Relaxed structures: Ti5Ge3

One point defect at a time was put into Ti5Ge3: Ti vacancy (8-fold site); C interstitial. The perfect cell has 32 atoms. Its lattice was held, and the atoms relaxed.

A neutral Ti vacancy (8-fold site) in Ti5Ge3 (P63/mcm), 32-atom cell, relaxed in PBEsol (VASP):
{"group": "P312", "cell": {"a": 7.499, "c": 10.3}, "sites": [["Ge", "6l", 0.0026, 0.3918, 0.6259], ["Ge", "6l", 0.0047, 0.395, 0.1204], ["Ti", "1d", "1/3", "2/3", 0.5], ["Ti", "1e", "2/3", "1/3", 0], ["Ti", "1f", "2/3", "1/3", 0.5], ["Ti", "2h", "1/3", "2/3", 0.2409], ["Ti", "2i", "2/3", "1/3", 0.25], ["Ti", "6l", 0.247, 0.0027, 0.8735], ["Ti", "6l", 0.2497, 0.0014, 0.375]]}

A neutral C interstitial in Ti5Ge3 (P63/mcm), 32-atom cell, relaxed in PBEsol (VASP):
{"group": "P-31m", "cell": {"a": 7.499, "c": 10.3}, "sites": [["C", "1b", 0, 0, 0.5], ["Ge", "6k", 0, 0.3891, 0.874], ["Ge", "6k", 0, 0.3984, 0.374], ["Ti", "2c", "1/3", "2/3", 0], ["Ti", "2d", "1/3", "2/3", 0.5], ["Ti", "4h", "1/3", "2/3", 0.2484], ["Ti", "6k", 0, 0.2367, 0.6206], ["Ti", "6k", 0, 0.2496, 0.1243]]}
